Relaxed structures: WMoSSe3

One point defect at a time was put into WMoSSe3: Se-on-S antisite; Se vacancy (site 2 of 3); S-on-W antisite. The perfect cell has 24 atoms. Its lattice was held, and the atoms relaxed.

A neutral Se-on-S antisite in WMoSSe3 (P3m1), 24-atom cell, relaxed in PBE+D3(BJ) (VASP):
{"group": "P3m1", "cell": {"a": 6.49, "c": 12.605}, "sites": [["Mo", "1c", "2/3", "1/3", 0.2483], ["Mo", "3d", 0.1665, 0.3331, 0.2487], ["S", "3d", 0.1666, 0.3333, 0.8765], ["Se", "1a", 0, 0, 0.1145], ["Se", "1a", 0, 0, 0.3824], ["Se", "1c", "2/3", "1/3", 0.6215], ["Se", "1c", "2/3", "1/3", 0.8893], ["Se", "3d", 0.001, 0.5005, 0.1149], ["Se", "3d", 0.1664, 0.3328, 0.6189], ["Se", "3d", 0.5002, 0.0003, 0.3823], ["W", "1a", 0, 0, 0.7551], ["W", "3d", 0.0033, 0.5016, 0.755]]}

A neutral Se vacancy (site 2 of 3) in WMoSSe3 (P3m1), 24-atom cell, relaxed in PBE+D3(BJ) (VASP):
{"group": "P3m1", "cell": {"a": 6.49, "c": 12.605}, "sites": [["Mo", "1c", "2/3", "1/3", 0.2479], ["Mo", "3d", 0.1668, 0.3335, 0.2485], ["S", "1c", "2/3", "1/3", 0.8819], ["S", "3d", 0.1702, 0.3404, 0.8759], ["Se", "1a", 0, 0, 0.1144], ["Se", "1a", 0, 0, 0.3821], ["Se", "3d", 0.0005, 0.5002, 0.1143], ["Se", "3d", 0.1659, 0.3319, 0.6212], ["Se", "3d", 0.5005, 0.001, 0.3822], ["W", "1a", 0, 0, 0.7566], ["W", "3d", 0.507, 0.014, 0.7564]]}

A neutral S-on-W antisite in WMoSSe3 (P3m1), 24-atom cell, spin-polarized, relaxed in PBE+D3(BJ) (VASP):
{"group": "P3m1", "cell": {"a": 6.49, "c": 12.605}, "sites": [["Mo", "1c", "2/3", "1/3", 0.2474], ["Mo", "3d", 0.1668, 0.3336, 0.2469], ["S", "1a", 0, 0, 0.8191], ["S", "1c", "2/3", "1/3", 0.8671], ["S", "3d", 0.1779, 0.3558, 0.8797], ["Se", "1a", 0, 0, 0.113], ["Se", "1a", 0, 0, 0.3803], ["Se", "1c", "2/3", "1/3", 0.6159], ["Se", "3d", 0.0006, 0.5003, 0.3811], ["Se", "3d", 0.1647, 0.3294, 0.6164], ["Se", "3d", 0.5005, 0.0009, 0.1133], ["W", "3d", 0.0058, 0.5029, 0.7485]]}
